Relaxed structures: In3AlAs4

One point defect at a time was put into In3AlAs4: In-on-As antisite (site 4 of 8); In vacancy (site 2 of 6); In interstitial. The perfect cell has 48 atoms. Its lattice was held, and the atoms relaxed.

In3AlAs4 (Cm), relaxed in r2SCAN:
{"group": "Cm", "cell": {"a": 7.345, "b": 4.241, "c": 27.86, "beta": 95.06}, "sites": [["Al", "2a", 0.2818, 0, 0.8455], ["Al", "2a", 0.4057, 0, 0.217], ["As", "2a", 0.0001, 0.5, 0.5004], ["As", "2a", 0.0001, 0, 0.0004], ["As", "2a", 0.1237, 0.5, 0.8712], ["As", "2a", 0.124, 0, 0.372], ["As", "2a", 0.2476, 0.5, 0.2427], ["As", "2a", 0.2524, 0, 0.7572], ["As", "2a", 0.3762, 0, 0.1287], ["As", "2a", 0.3762, 0.5, 0.6288], ["In", "2a", 0.0317, 0, 0.0952], ["In", "2a", 0.0318, 0.5, 0.5954], ["In", "2a", 0.1556, 0.5, 0.9668], ["In", "2a", 0.1556, 0, 0.4669], ["In", "2a", 0.2794, 0.5, 0.3384], ["In", "2a", 0.4079, 0.5, 0.7237]]}

A neutral In-on-As antisite (site 4 of 8) in In3AlAs4 (Cm), 48-atom cell, spin-polarized, relaxed in r2SCAN:
48
Lattice="-6.3608 -3.6724 -0.001 -6.3608 3.6724 -0.0005 2.117 -1.226 -27.7514" pbc="T T T"
In -4.243 -2.46 -26.885
In -6.356 1.225 -26.884
In -2.13 1.225 -26.883
As -4.243 -2.471 -24.251
As -6.348 1.228 -24.248
As -2.138 1.228 -24.247
Al -8.461 0.009 -23.559
Al -4.243 -0.033 -23.558
Al -0.025 0.009 -23.558
As -6.391 -3.656 -21.125
As -8.455 0.016 -21.125
As -4.242 -0.041 -21.124
In -4.243 2.441 -20.307
In -6.366 -1.225 -20.145
In -2.118 -1.225 -20.144
In -10.602 -1.223 -17.629
As -6.388 -1.226 -17.457
As -2.096 -1.228 -17.456
In -4.243 -2.409 -16.414
In -6.387 1.176 -16.379
In -2.096 1.174 -16.379
As -8.462 -2.457 -13.769
As -4.243 -2.408 -13.791
As -6.384 1.216 -13.767
In -6.336 -3.673 -12.864
In -8.51 -0.001 -12.864
In -4.242 0.023 -12.849
As -6.356 -3.671 -10.245
As -8.49 0.001 -10.245
As -4.242 0.012 -10.234
In -10.603 -1.218 -9.313
In -6.364 -1.221 -9.336
In -2.12 -1.221 -9.336
As -10.604 -1.221 -6.681
As -6.363 -1.224 -6.698
As -2.12 -1.222 -6.697
Al -8.482 -2.447 -6.001
Al -4.241 -2.443 -6.001
Al -6.364 1.223 -6.001
As -4.239 -2.445 -3.568
As -6.362 1.221 -3.568
As -2.123 1.226 -3.567
In -8.483 0 -2.652
In -4.241 0.001 -2.651
In 0 0 -2.669
As 0.001 -0.002 -0.059
As -8.481 -0.001 -0.037
As -4.24 -0.001 -0.036

A neutral In-on-As antisite (site 4 of 8) in In3AlAs4 (Cm), 48-atom cell, spin-polarized, relaxed in PBEsol (doubtful: it relaxed to a cell whose proportions differ from the given one's by over 8%):
48
Lattice="-6.3459 -3.6638 -0.0012 -6.3457 3.6634 -0.0006 2.1113 -1.2234 -27.6512" pbc="T T T"
In -4.233 -2.455 -26.789
In -6.34 1.223 -26.789
In -2.126 1.223 -26.788
As -4.233 -2.465 -24.159
As -6.33 1.228 -24.159
As -2.135 1.228 -24.158
Al -8.439 0.011 -23.485
Al -4.232 -0.031 -23.485
Al -0.026 0.011 -23.483
As -8.425 0.017 -21.046
As -4.231 -0.045 -21.046
As -0.036 0.017 -21.044
In -4.229 2.438 -20.273
In -6.346 -1.225 -20.066
In -2.115 -1.225 -20.065
In -4.234 2.441 -17.6
As -6.347 -1.222 -17.39
As -2.119 -1.224 -17.39
In -4.234 -2.41 -16.323
In -6.379 1.203 -16.323
In -2.085 1.201 -16.325
As -4.235 -2.413 -13.722
As -6.375 1.207 -13.722
As -2.095 1.208 -13.724
In -8.489 -0.014 -12.808
In -4.235 0.028 -12.808
In 0.019 -0.013 -12.808
As -8.47 -0.004 -10.201
As -4.234 0.007 -10.201
As 0.002 -0.003 -10.202
In -6.349 -1.221 -9.3
In -2.118 -1.221 -9.299
In -4.234 2.443 -9.276
As -6.348 -1.222 -6.671
As -2.116 -1.22 -6.67
As -4.234 2.443 -6.653
Al -4.231 -2.438 -5.985
Al -6.35 1.218 -5.985
Al -2.116 1.221 -5.984
As -4.228 -2.44 -3.55
As -6.347 1.216 -3.55
As -2.119 1.223 -3.55
In 0 0 -2.663
In -8.462 -0.001 -2.641
In -4.231 0 -2.641
As 0.002 -0.001 -0.059
As -8.46 -0.001 -0.033
As -4.229 -0.001 -0.032

A neutral In vacancy (site 2 of 6) in In3AlAs4 (Cm), 48-atom cell, spin-polarized, relaxed in r2SCAN:
47
Lattice="-6.3608 -3.6724 -0.001 -6.3608 3.6724 -0.0005 2.117 -1.226 -27.7514" pbc="T T T"
As -6.365 -1.225 -27.729
As -2.125 -1.226 -27.729
As -4.245 2.447 -27.708
In -4.245 -2.441 -26.769
In -6.373 1.218 -26.768
In -2.117 1.218 -26.769
As -4.246 -2.439 -24.118
As -6.375 1.219 -24.118
As -2.117 1.219 -24.118
Al -8.505 -0.011 -23.359
Al -4.246 0.021 -23.359
Al 0.012 -0.011 -23.358
As -8.69 -0.121 -20.907
As 0.206 -0.122 -20.906
As -4.244 0.237 -20.907
In -6.363 -1.227 -20.144
In -2.122 -1.225 -20.143
As -10.6 -1.226 -17.822
As -6.361 -1.226 -17.467
As -2.12 -1.226 -17.467
In -4.24 -2.566 -16.626
In -6.26 1.28 -16.627
In -2.219 1.28 -16.624
As -4.241 -2.455 -13.952
As -6.356 1.226 -13.952
As -2.125 1.226 -13.95
In -8.481 -0.001 -13.007
In -4.241 -0.002 -13.007
In 0 -0.002 -13.005
As -8.479 0.001 -10.353
As -4.241 -0.004 -10.352
As -0.003 0.001 -10.35
In -6.361 -1.225 -9.404
In -2.121 -1.225 -9.403
In -4.24 2.447 -9.411
As -6.362 -1.223 -6.738
As -2.122 -1.225 -6.738
As -4.241 2.448 -6.742
Al -4.243 -2.45 -6.012
Al -6.361 1.226 -6.012
Al -2.12 1.223 -6.012
As -4.244 -2.45 -3.553
As -6.361 1.227 -3.553
As -2.119 1.223 -3.553
In -8.482 0 -2.612
In -4.241 0 -2.612
In -0.001 0 -2.596

A neutral In vacancy (site 2 of 6) in In3AlAs4 (Cm), 48-atom cell, spin-polarized, relaxed in PBEsol (doubtful: it relaxed to a cell whose proportions differ from the given one's by over 8%):
47
Lattice="-6.3459 -3.6638 -0.0012 -6.3457 3.6634 -0.0006 2.1113 -1.2234 -27.6512" pbc="T T T"
As -6.352 -1.223 -27.6
As -2.122 -1.223 -27.599
As -4.237 2.441 -27.567
In -4.237 -2.432 -26.629
In -6.363 1.213 -26.629
In -2.111 1.214 -26.63
As -4.241 -2.42 -23.983
As -6.375 1.211 -23.982
As -2.107 1.211 -23.983
Al -8.499 -0.016 -23.217
Al -4.241 0.033 -23.217
Al 0.017 -0.015 -23.216
As -8.775 -0.182 -20.756
As 0.305 -0.18 -20.759
As -4.233 0.357 -20.757
In -6.348 -1.223 -20.141
In -2.118 -1.224 -20.14
As -10.57 -1.225 -17.854
As -6.342 -1.225 -17.45
As -2.111 -1.224 -17.45
In -4.226 -2.561 -16.623
In -8.557 -2.388 -16.62
In -6.241 1.276 -16.624
As -4.23 -2.456 -13.949
As -8.469 -2.439 -13.947
As -6.335 1.225 -13.949
In -8.456 0 -12.995
In -4.23 -0.006 -12.995
In -0.001 -0.001 -12.992
As -8.458 0.001 -10.342
As -4.231 -0.006 -10.341
As -0.004 0.001 -10.339
In -6.346 -1.222 -9.384
In -2.116 -1.223 -9.383
In -4.23 2.44 -9.395
As -6.347 -1.221 -6.721
As -2.118 -1.223 -6.72
As -4.231 2.441 -6.728
Al -4.234 -2.446 -5.991
Al -6.346 1.223 -5.991
Al -2.115 1.22 -5.99
As -4.236 -2.445 -3.525
As -6.347 1.226 -3.525
As -2.113 1.219 -3.524
In -8.462 -0.001 -2.581
In -4.232 -0.001 -2.58
In -0.001 0 -2.555
